Relaxed structures: TiPt2S2Se4

In TiPt2S2Se4, one Se atom in 16 (site 1 of 2) was replaced by P, Cl or I. All runs used one cell of 36 atoms, in which the atoms and the lattice relaxed.

P substituting for Se (site 1 of 2) in TiPt2S2Se4 (P-3m1), 1 in 16, relaxed in r2SCAN+D3(BJ):
{"group": "P3m1", "cell": {"a": 7.265, "c": 16.116}, "sites": [["P", "1a", 0, 0, 0.2616], ["Pt", "1c", "2/3", "1/3", 0.3326], ["Pt", "1c", "2/3", "1/3", 0.6628], ["Pt", "3d", 0.165, 0.3301, 0.332], ["Pt", "3d", 0.1667, 0.3334, 0.6623], ["S", "1a", 0, 0, 0.9213], ["S", "1b", "1/3", "2/3", 0.0838], ["S", "3d", 0.3306, 0.1653, 0.0855], ["S", "3d", 0.5008, 0.0016, 0.922], ["Se", "1a", 0, 0, 0.5795], ["Se", "1b", "1/3", "2/3", 0.4226], ["Se", "1b", "1/3", "2/3", 0.7465], ["Se", "3d", 0.0008, 0.5004, 0.2495], ["Se", "3d", 0.3322, 0.1661, 0.4149], ["Se", "3d", 0.3328, 0.1664, 0.7467], ["Se", "3d", 0.5, 0.0001, 0.5794], ["Ti", "1c", "2/3", "1/3", 0.0045], ["Ti", "3d", 0.1666, 0.3332, 0.0025]]}

P substituting for Se (site 1 of 2) in TiPt2S2Se4 (P-3m1), 1 in 16, relaxed in rVV10:
{"group": "P3m1", "cell": {"a": 7.407, "c": 16.129}, "sites": [["P", "1a", 0, 0, 0.2592], ["Pt", "1c", "2/3", "1/3", 0.3319], ["Pt", "1c", "2/3", "1/3", 0.6642], ["Pt", "3d", 0.1647, 0.3294, 0.3311], ["Pt", "3d", 0.1667, 0.3333, 0.6639], ["S", "1a", 0, 0, 0.92], ["S", "1b", "1/3", "2/3", 0.083], ["S", "3d", 0.3305, 0.1653, 0.0852], ["S", "3d", 0.5009, 0.0018, 0.921], ["Se", "1a", 0, 0, 0.5791], ["Se", "1b", "1/3", "2/3", 0.4238], ["Se", "1b", "1/3", "2/3", 0.75], ["Se", "3d", 0.0002, 0.5001, 0.5789], ["Se", "3d", 0.0007, 0.5003, 0.2468], ["Se", "3d", 0.3323, 0.1662, 0.4163], ["Se", "3d", 0.333, 0.1665, 0.75], ["Ti", "1c", "2/3", "1/3", 0.001], ["Ti", "3d", 0.1654, 0.3309, 0.0026]]}

Cl substituting for Se (site 1 of 2) in TiPt2S2Se4 (P-3m1), 1 in 16, relaxed in r2SCAN+D3(BJ):
{"group": "P3m1", "cell": {"a": 7.236, "c": 16.542}, "sites": [["Cl", "1a", 0, 0, 0.2513], ["Pt", "1c", "2/3", "1/3", 0.333], ["Pt", "1c", "2/3", "1/3", 0.665], ["Pt", "3d", 0.1666, 0.3333, 0.6667], ["Pt", "3d", 0.1698, 0.3395, 0.335], ["S", "1a", 0, 0, 0.9198], ["S", "1b", "1/3", "2/3", 0.0798], ["S", "3d", 0.0002, 0.5001, 0.9201], ["S", "3d", 0.3337, 0.1669, 0.0801], ["Se", "1a", 0, 0, 0.5849], ["Se", "1b", "1/3", "2/3", 0.4125], ["Se", "1b", "1/3", "2/3", 0.749], ["Se", "3d", 0.0005, 0.5002, 0.2507], ["Se", "3d", 0.0027, 0.5013, 0.5843], ["Se", "3d", 0.3352, 0.1676, 0.7483], ["Se", "3d", 0.3354, 0.1677, 0.4163], ["Ti", "1c", "2/3", "1/3", 0.9972], ["Ti", "3d", 0.1657, 0.3314, 0.0008]]}

Cl substituting for Se (site 1 of 2) in TiPt2S2Se4 (P-3m1), 1 in 16, relaxed in rVV10:
{"group": "P3m1", "cell": {"a": 7.392, "c": 16.405}, "sites": [["Cl", "1a", 0, 0, 0.2488], ["Pt", "1c", "2/3", "1/3", 0.3334], ["Pt", "1c", "2/3", "1/3", 0.665], ["Pt", "3d", 0.1665, 0.3331, 0.6668], ["Pt", "3d", 0.1697, 0.3395, 0.3354], ["S", "1a", 0, 0, 0.9182], ["S", "1b", "1/3", "2/3", 0.0792], ["S", "3d", 0.3333, 0.1666, 0.0809], ["S", "3d", 0.5003, 0.0006, 0.9192], ["Se", "1a", 0, 0, 0.5825], ["Se", "1b", "1/3", "2/3", 0.415], ["Se", "1b", "1/3", "2/3", 0.7516], ["Se", "3d", 0.0005, 0.5002, 0.2485], ["Se", "3d", 0.0027, 0.5014, 0.5819], ["Se", "3d", 0.335, 0.1675, 0.7507], ["Se", "3d", 0.3352, 0.1676, 0.419], ["Ti", "1c", "2/3", "1/3", 0.9909], ["Ti", "3d", 0.1628, 0.3255, 0.0028]]}

I substituting for Se (site 1 of 2) in TiPt2S2Se4 (P-3m1), 1 in 16, relaxed in r2SCAN+D3(BJ):
{"group": "P3m1", "cell": {"a": 7.268, "c": 16.674}, "sites": [["I", "1a", 0, 0, 0.2387], ["Pt", "1c", "2/3", "1/3", 0.3382], ["Pt", "1c", "2/3", "1/3", 0.6658], ["Pt", "3d", 0.1667, 0.3333, 0.6668], ["Pt", "3d", 0.1693, 0.3386, 0.3396], ["S", "1a", 0, 0, 0.9176], ["S", "1b", "1/3", "2/3", 0.076], ["S", "3d", 0.0002, 0.5001, 0.9172], ["S", "3d", 0.3343, 0.1672, 0.0752], ["Se", "1a", 0, 0, 0.5861], ["Se", "1b", "1/3", "2/3", 0.4199], ["Se", "1b", "1/3", "2/3", 0.7479], ["Se", "3d", 0.0006, 0.5003, 0.2569], ["Se", "3d", 0.0017, 0.5008, 0.5858], ["Se", "3d", 0.3342, 0.1671, 0.7475], ["Se", "3d", 0.3349, 0.1674, 0.4197], ["Ti", "1c", "2/3", "1/3", 0.9984], ["Ti", "3d", 0.1683, 0.3365, 0.9951]]}

I substituting for Se (site 1 of 2) in TiPt2S2Se4 (P-3m1), 1 in 16, relaxed in rVV10:
{"group": "P3m1", "cell": {"a": 7.429, "c": 16.515}, "sites": [["I", "1a", 0, 0, 0.2363], ["Pt", "1c", "2/3", "1/3", 0.3384], ["Pt", "1c", "2/3", "1/3", 0.6657], ["Pt", "3d", 0.1666, 0.3333, 0.6666], ["Pt", "3d", 0.1694, 0.3388, 0.3401], ["S", "1a", 0, 0, 0.9182], ["S", "1b", "1/3", "2/3", 0.0774], ["S", "3d", 0.0019, 0.501, 0.9157], ["S", "3d", 0.3361, 0.1681, 0.0755], ["Se", "1a", 0, 0, 0.5835], ["Se", "1b", "1/3", "2/3", 0.4226], ["Se", "1b", "1/3", "2/3", 0.75], ["Se", "3d", 0.0009, 0.5004, 0.2547], ["Se", "3d", 0.0017, 0.5009, 0.5833], ["Se", "3d", 0.334, 0.167, 0.7498], ["Se", "3d", 0.3348, 0.1674, 0.4224], ["Ti", "1c", "2/3", "1/3", 0.0055], ["Ti", "3d", 0.1719, 0.3438, 0.9927]]}
